Relaxed structures: NiCuSn2

In NiCuSn2, one Ni atom in 8 was replaced by Li or Zn. All runs used one cell of 32 atoms, in which the atoms and the lattice relaxed.

NiCuSn2 (Pmma), relaxed in r2SCAN:
{"group": "Pmma", "cell": {"a": 5.018, "b": 4.03, "c": 7.121}, "sites": [["Cu", "2b", 0, 0.5, 0], ["Ni", "2e", 0.25, 0, 0.8495], ["Sn", "2e", 0.25, 0, 0.2158], ["Sn", "2f", 0.25, 0.5, 0.6254]]}

NiCuSn2 (Pmma), relaxed in PBEsol:
{"group": "Pmma", "cell": {"a": 5.003, "b": 3.997, "c": 6.985}, "sites": [["Cu", "2b", 0, 0.5, 0], ["Ni", "2e", 0.25, 0, 0.8585], ["Sn", "2e", 0.25, 0, 0.23], ["Sn", "2f", 0.25, 0.5, 0.6248]]}

NiCuSn2 (Pmma), relaxed in r2SCAN+rVV10:
{"group": "Pmma", "cell": {"a": 5.001, "b": 4.008, "c": 7.017}, "sites": [["Cu", "2b", 0, 0.5, 0], ["Ni", "2e", 0.25, 0, 0.854], ["Sn", "2e", 0.25, 0, 0.2239], ["Sn", "2f", 0.25, 0.5, 0.6244]]}

Li substituting for Ni in NiCuSn2 (Pmma), 1 in 8, relaxed in r2SCAN:
{"group": "Fmm2", "cell": {"a": 10.106, "b": 16.186, "c": 14.08}, "sites": [["Cu", "16e", 0.1241, 0.1254, 0.3774], ["Cu", "16e", 0.1258, 0.1246, 0.8718], ["Li", "4a", 0, 0, 0.4582], ["Ni", "4a", 0, 0, 0.9397], ["Ni", "8b", 0.25, 0.25, 0.3026], ["Ni", "8c", 0, 0.2468, 0.9452], ["Ni", "8d", 0.2493, 0, 0.3028], ["Sn", "4a", 0, 0, 0.2675], ["Sn", "4a", 0, 0, 0.7562], ["Sn", "8b", 0.25, 0.25, 0.4857], ["Sn", "8c", 0, 0.121, 0.0583], ["Sn", "8c", 0, 0.1394, 0.57], ["Sn", "8c", 0, 0.2492, 0.7619], ["Sn", "8d", 0.2433, 0, 0.9871], ["Sn", "16e", 0.2434, 0.1248, 0.1886]]}

Li substituting for Ni in NiCuSn2 (Pmma), 1 in 8, relaxed in PBEsol:
{"group": "Fmm2", "cell": {"a": 10.084, "b": 16.008, "c": 13.895}, "sites": [["Cu", "16e", 0.1242, 0.1254, 0.3767], ["Cu", "16e", 0.1257, 0.1246, 0.8729], ["Li", "4a", 0, 0, 0.4483], ["Ni", "4a", 0, 0, 0.9397], ["Ni", "8b", 0.25, 0.25, 0.3058], ["Ni", "8c", 0, 0.2475, 0.943], ["Ni", "8d", 0.2482, 0, 0.3059], ["Sn", "4a", 0, 0, 0.2583], ["Sn", "4a", 0, 0, 0.7541], ["Sn", "8b", 0.25, 0.25, 0.4913], ["Sn", "8c", 0, 0.1221, 0.0606], ["Sn", "8c", 0, 0.1349, 0.5675], ["Sn", "8c", 0, 0.2498, 0.758], ["Sn", "8d", 0.2444, 0, 0.9921], ["Sn", "16e", 0.2462, 0.1252, 0.1882]]}

Li substituting for Ni in NiCuSn2 (Pmma), 1 in 8, relaxed in r2SCAN+rVV10:
{"group": "Fmm2", "cell": {"a": 10.076, "b": 16.083, "c": 13.936}, "sites": [["Cu", "16e", 0.1241, 0.1253, 0.3773], ["Cu", "16e", 0.1258, 0.1246, 0.8722], ["Li", "4a", 0, 0, 0.4545], ["Ni", "4a", 0, 0, 0.9393], ["Ni", "8b", 0.25, 0.25, 0.3039], ["Ni", "8c", 0, 0.2471, 0.9445], ["Ni", "8d", 0.2493, 0, 0.3037], ["Sn", "4a", 0, 0, 0.2638], ["Sn", "4a", 0, 0, 0.7545], ["Sn", "8b", 0.25, 0.25, 0.4885], ["Sn", "8c", 0, 0.1212, 0.0594], ["Sn", "8c", 0, 0.1374, 0.5693], ["Sn", "8c", 0, 0.2495, 0.7601], ["Sn", "8d", 0.2437, 0, 0.9893], ["Sn", "16e", 0.2442, 0.1251, 0.1881]]}

Zn substituting for Ni in NiCuSn2 (Pmma), 1 in 8, relaxed in r2SCAN:
{"group": "Fmm2", "cell": {"a": 10.147, "b": 16.128, "c": 14.15}, "sites": [["Cu", "16e", 0.1241, 0.1244, 0.3759], ["Cu", "16e", 0.1258, 0.125, 0.8731], ["Ni", "4a", 0, 0, 0.9409], ["Ni", "8b", 0.25, 0.25, 0.3018], ["Ni", "8c", 0, 0.2481, 0.9469], ["Ni", "8d", 0.2489, 0, 0.8034], ["Sn", "4a", 0, 0, 0.258], ["Sn", "4a", 0, 0, 0.7588], ["Sn", "8b", 0.25, 0.25, 0.4842], ["Sn", "8c", 0, 0.1233, 0.0592], ["Sn", "8c", 0, 0.138, 0.5709], ["Sn", "8c", 0, 0.2496, 0.2645], ["Sn", "8d", 0.2399, 0, 0.9885], ["Sn", "16e", 0.2458, 0.1246, 0.1888], ["Zn", "4a", 0, 0, 0.4522]]}

Zn substituting for Ni in NiCuSn2 (Pmma), 1 in 8, relaxed in PBEsol:
{"group": "Fmm2", "cell": {"a": 10.138, "b": 15.98, "c": 13.937}, "sites": [["Cu", "16e", 0.1245, 0.1248, 0.3758], ["Cu", "16e", 0.1256, 0.1249, 0.8735], ["Ni", "4a", 0, 0, 0.9395], ["Ni", "8b", 0.25, 0.25, 0.3057], ["Ni", "8c", 0, 0.2487, 0.9435], ["Ni", "8d", 0.2497, 0, 0.3067], ["Sn", "4a", 0, 0, 0.2498], ["Sn", "4a", 0, 0, 0.755], ["Sn", "8b", 0.25, 0.25, 0.4904], ["Sn", "8c", 0, 0.1247, 0.0603], ["Sn", "8c", 0, 0.1352, 0.5695], ["Sn", "8c", 0, 0.2491, 0.2596], ["Sn", "8d", 0.24, 0, 0.9942], ["Sn", "16e", 0.2472, 0.125, 0.1884], ["Zn", "4a", 0, 0, 0.4448]]}

Zn substituting for Ni in NiCuSn2 (Pmma), 1 in 8, relaxed in r2SCAN+rVV10:
{"group": "Fmm2", "cell": {"a": 10.125, "b": 16.033, "c": 13.987}, "sites": [["Cu", "16e", 0.1243, 0.1244, 0.3761], ["Cu", "16e", 0.1258, 0.1251, 0.8731], ["Ni", "4a", 0, 0, 0.9397], ["Ni", "8b", 0.25, 0.25, 0.3034], ["Ni", "8c", 0, 0.2483, 0.9456], ["Ni", "8d", 0.249, 0, 0.8043], ["Sn", "4a", 0, 0, 0.2557], ["Sn", "4a", 0, 0, 0.756], ["Sn", "8b", 0.25, 0.25, 0.4873], ["Sn", "8c", 0, 0.1235, 0.0597], ["Sn", "8c", 0, 0.1373, 0.571], ["Sn", "8c", 0, 0.2492, 0.2622], ["Sn", "8d", 0.2396, 0, 0.9909], ["Sn", "16e", 0.2458, 0.1249, 0.1881], ["Zn", "4a", 0, 0, 0.4508]]}
